Relaxed structures: In3Ga4P3As4

One point defect at a time was put into In3Ga4P3As4: In-on-Ga antisite (site 4 of 4); In vacancy (next to 4 P). The perfect cell has 42 atoms. Its lattice was held, and the atoms relaxed.

A neutral In-on-Ga antisite (site 4 of 4) in In3Ga4P3As4 (R3m), 42-atom cell, relaxed in r2SCAN:
42
Lattice="0 -7.057 -0.0001 -6.1109 -3.5285 -0.0001 0 2.352 -23.4182" pbc="T T T"
Ga -4.059 -4.714 -23.26
Ga 0 -4.687 -23.259
Ga -2.052 -1.185 -23.26
As 0 0 -22.569
As -4.074 -7.057 -22.432
As -2.037 -3.529 -22.432
Ga -4.074 -7.057 -19.97
Ga -2.037 -3.529 -19.97
In 0 0 -19.97
As -2.14 -5.821 -19.126
As 0 -2.472 -19.126
As -3.971 -2.293 -19.126
Ga -2.056 -5.87 -16.682
Ga 0 -2.374 -16.682
Ga -4.055 -2.342 -16.682
P -4.086 -4.698 -15.98
P 0 -4.718 -15.98
P -2.025 -1.169 -15.98
In -4.08 -4.702 -13.428
In 0 -4.711 -13.428
In -2.031 -1.174 -13.428
P -4.073 -7.057 -12.532
P -2.037 -3.529 -12.532
P 0 0 -12.516
Ga -4.073 -7.058 -10.179
Ga -2.038 -3.529 -10.179
Ga 0 0.001 -10.169
P -2.038 -5.88 -9.471
P -4.073 -2.352 -9.471
P 0 -2.354 -9.478
In -2.038 -5.88 -6.922
In -4.073 -2.352 -6.922
In 0 -2.354 -6.933
As -4.078 -4.706 -5.9
As 0 -4.702 -5.9
As -2.033 -1.178 -5.9
In -4.082 -4.709 -3.292
In 0 -4.695 -3.292
In -2.028 -1.181 -3.292
As -4.062 -7.063 -2.275
As -2.049 -3.535 -2.275
As 0 0.014 -2.274

A neutral In-on-Ga antisite (site 4 of 4) in In3Ga4P3As4 (R3m), 42-atom cell, relaxed in PBEsol (doubtful: it relaxed to a cell whose proportions differ from the given one's by over 8%):
42
Lattice="-0.0002 -7.036 0.0002 -6.0944 -3.5181 0.0001 0.0001 2.346 -23.35" pbc="T T T"
Ga -4.047 -4.699 -23.178
Ga 0 -4.671 -23.178
Ga -2.048 -1.181 -23.178
As 0 0.001 -22.496
As -4.063 -7.035 -22.359
As -2.032 -3.517 -22.359
Ga -4.063 -7.035 -19.898
Ga -2.031 -3.517 -19.898
In 0 0.001 -19.9
As -2.133 -5.804 -19.057
As 0 -2.462 -19.058
As -3.961 -2.286 -19.057
Ga -2.049 -5.853 -16.612
Ga 0 -2.365 -16.612
Ga -4.046 -2.335 -16.612
P -4.075 -4.683 -15.93
P 0 -4.703 -15.93
P -2.02 -1.165 -15.93
In -4.069 -4.688 -13.391
In 0 -4.697 -13.391
In -2.026 -1.17 -13.391
P -4.063 -7.036 -12.5
P -2.032 -3.518 -12.501
P 0 0.001 -12.484
Ga -4.062 -7.037 -10.154
Ga -2.033 -3.519 -10.155
Ga 0 0.001 -10.143
P -2.033 -5.863 -9.457
P -4.062 -2.345 -9.457
P 0 -2.347 -9.465
In -2.033 -5.863 -6.927
In -4.061 -2.345 -6.927
In 0 -2.348 -6.939
As -4.068 -4.693 -5.891
As 0 -4.688 -5.891
As -2.026 -1.175 -5.891
In -4.072 -4.695 -3.295
In 0 -4.679 -3.295
In -2.022 -1.177 -3.295
As -4.05 -7.043 -2.266
As -2.044 -3.525 -2.266
As 0 0.015 -2.265

A neutral In vacancy (next to 4 P) in In3Ga4P3As4 (R3m), 42-atom cell, spin-polarized, relaxed in r2SCAN:
41
Lattice="0 -7.057 -0.0001 -6.1109 -3.5285 -0.0001 0 2.352 -23.4182" pbc="T T T"
Ga -6.11 -8.234 -23.19
Ga -4.074 -4.704 -23.187
Ga -2.038 -1.177 -23.19
As -4.074 -7.058 -22.392
As -2.035 -3.529 -22.392
As -0.002 0 -22.392
Ga -4.074 -7.057 -19.919
Ga -2.037 -3.529 -19.919
Ga 0 -0.001 -19.918
As -6.107 -5.879 -19.128
As -2.04 -5.879 -19.128
As -4.074 -2.356 -19.128
Ga -2.018 -5.892 -16.637
Ga -0.019 -2.364 -16.637
Ga -4.074 -2.331 -16.637
P -4.074 -4.706 -16.064
P 0 -4.705 -15.943
P -2.037 -1.177 -15.943
In -0.001 -4.705 -13.342
In -2.036 -1.177 -13.342
P -4.074 -6.834 -12.629
P -5.915 -3.641 -12.629
P -2.233 -3.641 -12.629
Ga -4.074 -7.029 -10.296
Ga -6.087 -3.542 -10.296
Ga -2.061 -3.542 -10.296
P -2.026 -5.887 -9.528
P -0.011 -2.358 -9.528
P -4.074 -2.339 -9.528
In -2.03 -5.885 -6.994
In -0.007 -2.356 -6.994
In -4.074 -2.344 -6.994
As -4.074 -4.704 -5.914
As 0 -4.704 -5.894
As -2.037 -1.176 -5.894
In -4.074 -4.705 -3.3
In 0 -4.705 -3.283
In -2.037 -1.176 -3.283
As -4.074 -7.053 -2.226
As -6.108 -3.53 -2.228
As -2.04 -3.53 -2.228

A neutral In vacancy (next to 4 P) in In3Ga4P3As4 (R3m), 42-atom cell, spin-polarized, relaxed in PBEsol (doubtful):
41
Lattice="-0.0002 -7.036 0.0002 -6.0944 -3.5181 0.0001 0.0001 2.346 -23.35" pbc="T T T"
Ga -6.092 -8.21 -23.11
Ga -4.063 -4.689 -23.104
Ga -2.033 -1.174 -23.11
As -4.063 -7.038 -22.304
As -2.028 -3.517 -22.304
As -0.003 0.001 -22.305
Ga -4.063 -7.035 -19.815
Ga -2.031 -3.518 -19.816
Ga 0 0 -19.816
As -6.087 -5.859 -19.026
As -2.038 -5.858 -19.026
As -4.063 -2.354 -19.028
Ga -6.064 -5.845 -16.514
Ga -2.061 -5.845 -16.514
Ga -4.063 -2.38 -16.513
P 0 -4.69 -15.888
P -2.031 -1.172 -15.888
P -4.063 -4.691 -15.79
In -6.093 -8.208 -13.287
In -2.033 -1.172 -13.287
P -4.063 -6.71 -12.666
P -5.818 -3.678 -12.663
P -2.309 -3.678 -12.663
Ga -4.063 -7.001 -10.327
Ga -6.066 -3.532 -10.325
Ga -2.06 -3.532 -10.326
P -2.015 -5.871 -9.552
P -0.017 -2.353 -9.552
P -4.063 -2.323 -9.552
In -2.021 -5.87 -7.022
In -0.011 -2.352 -7.022
In -4.063 -2.332 -7.022
As -4.063 -4.691 -5.937
As 0 -4.691 -5.905
As -2.032 -1.173 -5.905
In -6.094 -8.21 -3.291
In -4.063 -4.694 -3.318
In -2.032 -1.174 -3.291
As -4.063 -7.031 -2.223
As -6.089 -3.523 -2.228
As -2.037 -3.523 -2.228
